Relaxed structures: GaBAs2

In GaBAs2, one Ga atom in 7 was replaced by Al or Er. All runs used one cell of 28 atoms, in which the atoms and the lattice relaxed.

Al substituting for Ga in GaBAs2 (R3m), 1 in 7, relaxed in PBEsol (VASP) (doubtful):
{"group": "R3", "cell": {"a": 9.74, "c": 18.431}, "sites": [["Al", "3a", 0, 0, 0.0015], ["As", "3a", 0, 0, 0.1345], ["As", "3a", 0, 0, 0.6139], ["As", "9b", 0.0478, 0.2383, 0.8001], ["As", "9b", 0.0478, 0.2386, 0.2808], ["As", "9b", 0.143, 0.7144, 0.1333], ["As", "9b", 0.1433, 0.714, 0.6133], ["B", "3a", 0, 0, 0.5016], ["B", "9b", 0.0478, 0.2384, 0.1687], ["B", "9b", 0.1425, 0.7144, 0.5011], ["Ga", "9b", 0.0485, 0.2385, 0.6679], ["Ga", "9b", 0.1427, 0.7144, 0.0011]]}
